Relaxed structures: Tl2HgSiSe4

Films of Tl2HgSiSe4 were cut with (001) or (100) faces. Each has the bulk's composition, and bare surfaces. The in-plane lattice was held at the bulk's, and all atoms relaxed.

Tl2HgSiSe4 (I-42m), relaxed in SG4 (VASP):
{"group": "I-42m", "cell": {"a": 7.888, "c": 6.678}, "sites": [["Hg", "2a", 0, 0, 0], ["Se", "8i", 0.1655, 0.1655, 0.293], ["Si", "2b", 0, 0, 0.5], ["Tl", "4c", 0, 0.5, 0]]}

The (001) surface of Tl2HgSiSe4 (I-42m), 13.4 Å film, relaxed in r2SCAN (our DFT code):
32
Lattice="8.0807 0 0 0 8.0807 0 0 0 25.7932" pbc="T T F"
Se 1.283 1.283 6.39
Se 6.798 6.798 6.39
Tl 4.04 0 7.55
Tl 0 4.04 7.55
Si 0 0 7.726
Hg 4.04 4.04 7.983
Se 6.764 1.316 9.14
Se 1.316 6.764 9.14
Se 2.731 2.731 9.932
Se 5.349 5.349 9.932
Hg 0 0 11.107
Tl 4.04 0 11.153
Tl 0 4.04 11.153
Si 4.04 4.04 11.326
Se 5.347 2.734 12.679
Se 2.734 5.347 12.679
Se 1.306 1.306 13.114
Se 6.774 6.774 13.114
Si 0 0 14.467
Tl 4.04 0 14.64
Tl 0 4.04 14.64
Hg 4.04 4.04 14.686
Se 6.772 1.309 15.861
Se 1.309 6.772 15.861
Se 2.724 2.724 16.653
Se 5.357 5.357 16.653
Hg 0 0 17.81
Si 4.04 4.04 18.067
Tl 4.04 0 18.243
Tl 0 4.04 18.243
Se 5.323 2.757 19.403
Se 2.757 5.323 19.403

The (001) surface of Tl2HgSiSe4 (I-42m), 13.4 Å film, relaxed in PBEsol (our DFT code):
32
Lattice="7.9189 0 0 0 7.9189 0 0 0 25.7932" pbc="T T F"
Se 1.281 1.281 6.503
Se 6.638 6.638 6.503
Tl 3.959 0 7.701
Tl 0 3.959 7.701
Si 0 0 7.848
Hg 3.959 3.959 7.986
Se 6.589 1.329 9.244
Se 1.329 6.589 9.244
Se 2.644 2.644 9.955
Se 5.275 5.275 9.955
Hg 0 0 11.16
Tl 3.959 0 11.194
Tl 0 3.959 11.194
Si 3.959 3.959 11.329
Se 5.277 2.642 12.688
Se 2.642 5.277 12.688
Se 1.318 1.318 13.105
Se 6.601 6.601 13.105
Si 0 0 14.464
Tl 3.959 0 14.599
Tl 0 3.959 14.599
Hg 3.959 3.959 14.633
Se 6.604 1.315 15.838
Se 1.315 6.604 15.838
Se 2.63 2.63 16.549
Se 5.289 5.289 16.549
Hg 0 0 17.807
Si 3.959 3.959 17.945
Tl 3.959 0 18.092
Tl 0 3.959 18.092
Se 5.241 2.678 19.29
Se 2.678 5.241 19.29

The (001) surface of Tl2HgSiSe4 (I-42m), 13.4 Å film, relaxed in SG4 (VASP):
32
Lattice="7.887 0 0 0 7.887 0 0 0 25.7932" pbc="T T F"
Se 1.272 1.272 6.505
Se 6.615 6.615 6.505
Tl 3.944 0 7.714
Tl 0 3.944 7.714
Si 0 0 7.865
Hg 3.944 3.944 7.968
Se 6.556 1.331 9.254
Se 1.331 6.556 9.254
Se 2.627 2.627 9.953
Se 5.261 5.261 9.953
Hg 0 0 11.172
Tl 3.944 0 11.2
Tl 0 3.944 11.2
Si 3.944 3.944 11.32
Se 5.263 2.624 12.678
Se 2.624 5.263 12.678
Se 1.32 1.32 13.116
Se 6.567 6.567 13.116
Si 0 0 14.473
Tl 3.944 0 14.593
Tl 0 3.944 14.593
Hg 3.944 3.944 14.622
Se 6.57 1.317 15.84
Se 1.317 6.57 15.84
Se 2.613 2.613 16.539
Se 5.275 5.275 16.539
Hg 0 0 17.825
Si 3.944 3.944 17.928
Tl 3.944 0 18.079
Tl 0 3.944 18.079
Se 5.216 2.671 19.288
Se 2.671 5.216 19.288

The (100) surface of Tl2HgSiSe4 (I-42m), 11.9 Å film, relaxed in r2SCAN (our DFT code):
24
Lattice="8.0807 0 0 0 6.7911 0 0 0 23.5263" pbc="T T F"
Se 5.379 1.316 6.514
Se 2.702 5.475 6.514
Hg 4.04 3.396 7.032
Si 4.04 0 7.866
Tl 0 3.396 7.912
Tl 0 0 8.053
Se 2.739 1.434 9.068
Se 5.341 5.357 9.068
Se 6.791 2.011 10.458
Se 1.289 4.78 10.458
Hg 0 0 11.763
Tl 4.04 0 11.763
Si 0 3.396 11.763
Tl 4.04 3.396 11.763
Se 1.289 2.011 13.068
Se 6.791 4.78 13.068
Se 5.341 1.434 14.458
Se 2.739 5.357 14.458
Tl 0 0 15.474
Tl 0 3.396 15.615
Si 4.04 0 15.66
Hg 4.04 3.396 16.495
Se 2.702 1.316 17.012
Se 5.379 5.475 17.012

The (100) surface of Tl2HgSiSe4 (I-42m), 11.9 Å film, relaxed in PBEsol (our DFT code):
24
Lattice="7.9189 0 0 0 6.681 0 0 0 23.5263" pbc="T T F"
Se 5.302 1.314 6.575
Se 2.617 5.367 6.575
Hg 3.959 3.34 7.416
Si 3.959 0 7.896
Tl 0 3.34 7.936
Tl 0 0 8.075
Se 2.673 1.448 9.15
Se 5.245 5.233 9.15
Se 6.62 1.965 10.447
Se 1.299 4.716 10.447
Hg 0 0 11.763
Tl 3.959 0 11.763
Si 0 3.34 11.763
Tl 3.959 3.34 11.763
Se 1.299 1.965 13.079
Se 6.62 4.716 13.079
Se 5.245 1.448 14.376
Se 2.673 5.233 14.376
Tl 0 0 15.451
Si 3.959 0 15.63
Tl 0 3.34 15.591
Hg 3.959 3.34 16.11
Se 2.617 1.314 16.951
Se 5.302 5.367 16.951

The (100) surface of Tl2HgSiSe4 (I-42m), 11.9 Å film, relaxed in SG4 (VASP):
24
Lattice="7.887 0 0 0 6.6766 0 0 0 23.5263" pbc="T T F"
Se 5.276 1.314 6.581
Se 2.611 5.363 6.581
Hg 3.944 3.338 7.486
Si 3.944 0 7.907
Tl 0 3.338 7.935
Tl 0 0 8.075
Se 2.655 1.44 9.172
Se 5.232 5.236 9.172
Se 6.588 1.967 10.443
Se 1.299 4.71 10.443
Hg 0 0 11.763
Tl 3.944 0 11.763
Si 0 3.338 11.763
Tl 3.944 3.338 11.763
Se 1.299 1.967 13.084
Se 6.588 4.71 13.084
Se 5.232 1.44 14.355
Se 2.655 5.236 14.355
Tl 0 0 15.451
Si 3.944 0 15.62
Tl 0 3.338 15.591
Hg 3.944 3.338 16.04
Se 2.611 1.314 16.945
Se 5.276 5.363 16.945
